Relaxed structures: Ir3PtGa4

One point defect at a time was put into Ir3PtGa4: Ga vacancy (14-fold site); Ga-on-Ir antisite (next to 8 Ga, 5 Ir and 1 Pt); Ga-on-Pt antisite. The perfect cell has 32 atoms. Its lattice was held, and the atoms relaxed.

A neutral Ga vacancy (14-fold site) in Ir3PtGa4 (P4/mmm), 32-atom cell, relaxed in r2SCAN:
{"group": "I4mm", "cell": {"a": 5.803, "c": 26.852}, "sites": [["Ga", "2a", 0, 0, 0.0679], ["Ga", "2a", 0, 0, 0.1923], ["Ga", "2a", 0, 0, 0.4292], ["Ga", "2a", 0, 0, 0.5673], ["Ga", "2a", 0, 0, 0.693], ["Ga", "2a", 0, 0, 0.811], ["Ga", "2a", 0, 0, 0.9283], ["Ga", "4b", 0, 0.5, 0.0675], ["Ga", "4b", 0, 0.5, 0.1908], ["Ga", "4b", 0, 0.5, 0.311], ["Ga", "4b", 0, 0.5, 0.431], ["Ir", "8c", 0.2484, 0.2484, 0.3708], ["Ir", "8c", 0.2485, 0.2485, 0.2513], ["Ir", "8c", 0.2496, 0.2496, 0.6291], ["Pt", "8c", 0.2498, 0.2498, 0.9986]]}

A neutral Ga vacancy (14-fold site) in Ir3PtGa4 (P4/mmm), 32-atom cell, relaxed in PBEsol:
{"group": "I4mm", "cell": {"a": 5.797, "c": 26.704}, "sites": [["Ga", "2a", 0, 0, 0.0675], ["Ga", "2a", 0, 0, 0.1919], ["Ga", "2a", 0, 0, 0.43], ["Ga", "2a", 0, 0, 0.5669], ["Ga", "2a", 0, 0, 0.693], ["Ga", "2a", 0, 0, 0.8111], ["Ga", "2a", 0, 0, 0.9286], ["Ga", "4b", 0, 0.5, 0.0671], ["Ga", "4b", 0, 0.5, 0.1907], ["Ga", "4b", 0, 0.5, 0.3111], ["Ga", "4b", 0, 0.5, 0.4313], ["Ir", "8c", 0.2479, 0.2479, 0.3708], ["Ir", "8c", 0.248, 0.248, 0.2515], ["Ir", "8c", 0.2496, 0.2496, 0.6291], ["Pt", "8c", 0.2498, 0.2498, 0.9985]]}

A neutral Ga-on-Ir antisite (next to 8 Ga, 5 Ir and 1 Pt) in Ir3PtGa4 (P4/mmm), 32-atom cell, relaxed in r2SCAN:
{"group": "I4mm", "cell": {"a": 5.803, "c": 26.852}, "sites": [["Ga", "2a", 0, 0, 0.1156], ["Ga", "8c", 0.2311, 0.2311, 0.5583], ["Ga", "8c", 0.2419, 0.2419, 0.9385], ["Ga", "8c", 0.2463, 0.2463, 0.3179], ["Ga", "8c", 0.2473, 0.2473, 0.6855], ["Ir", "2a", 0, 0, 0.0095], ["Ir", "2a", 0, 0, 0.3756], ["Ir", "2a", 0, 0, 0.4911], ["Ir", "2a", 0, 0, 0.6299], ["Ir", "2a", 0, 0, 0.8749], ["Ir", "4b", 0, 0.5, 0.1188], ["Ir", "4b", 0, 0.5, 0.3805], ["Ir", "4b", 0, 0.5, 0.4985], ["Pt", "2a", 0, 0, 0.2379], ["Pt", "2a", 0, 0, 0.7495], ["Pt", "4b", 0, 0.5, 0.2597]]}

A neutral Ga-on-Ir antisite (next to 8 Ga, 5 Ir and 1 Pt) in Ir3PtGa4 (P4/mmm), 32-atom cell, relaxed in PBEsol:
{"group": "I4mm", "cell": {"a": 5.797, "c": 26.704}, "sites": [["Ga", "2a", 0, 0, 0.1204], ["Ga", "8c", 0.2379, 0.2379, 0.5586], ["Ga", "8c", 0.2431, 0.2431, 0.6862], ["Ga", "8c", 0.2439, 0.2439, 0.9381], ["Ga", "8c", 0.2449, 0.2449, 0.3171], ["Ir", "2a", 0, 0, 0.0054], ["Ir", "2a", 0, 0, 0.3768], ["Ir", "2a", 0, 0, 0.4935], ["Ir", "2a", 0, 0, 0.6254], ["Ir", "2a", 0, 0, 0.8752], ["Ir", "4b", 0, 0.5, 0.1213], ["Ir", "4b", 0, 0.5, 0.3784], ["Ir", "4b", 0, 0.5, 0.4989], ["Pt", "2a", 0, 0, 0.2413], ["Pt", "2a", 0, 0, 0.7548], ["Pt", "4b", 0, 0.5, 0.2549]]}

A neutral Ga-on-Pt antisite in Ir3PtGa4 (P4/mmm), 32-atom cell, relaxed in r2SCAN:
{"group": "I4/mmm", "cell": {"a": 5.803, "c": 26.852}, "sites": [["Ga", "2a", 0, 0, 0], ["Ga", "16m", 0.2409, 0.2409, 0.4316], ["Ga", "16m", 0.2444, 0.2444, 0.1897], ["Ir", "4d", 0, 0.5, 0.25], ["Ir", "4e", 0, 0, 0.1201], ["Ir", "4e", 0, 0, 0.2514], ["Ir", "4e", 0, 0, 0.369], ["Ir", "8g", 0, 0.5, 0.13], ["Pt", "2b", 0, 0, 0.5], ["Pt", "4c", 0, 0.5, 0]]}

A neutral Ga-on-Pt antisite in Ir3PtGa4 (P4/mmm), 32-atom cell, relaxed in PBEsol:
{"group": "I4/mmm", "cell": {"a": 5.797, "c": 26.704}, "sites": [["Ga", "2a", 0, 0, 0], ["Ga", "16m", 0.2423, 0.2423, 0.4318], ["Ga", "16m", 0.246, 0.246, 0.1895], ["Ir", "4d", 0, 0.5, 0.25], ["Ir", "4e", 0, 0, 0.1225], ["Ir", "4e", 0, 0, 0.2505], ["Ir", "4e", 0, 0, 0.369], ["Ir", "8g", 0, 0.5, 0.129], ["Pt", "2b", 0, 0, 0.5], ["Pt", "4c", 0, 0.5, 0]]}
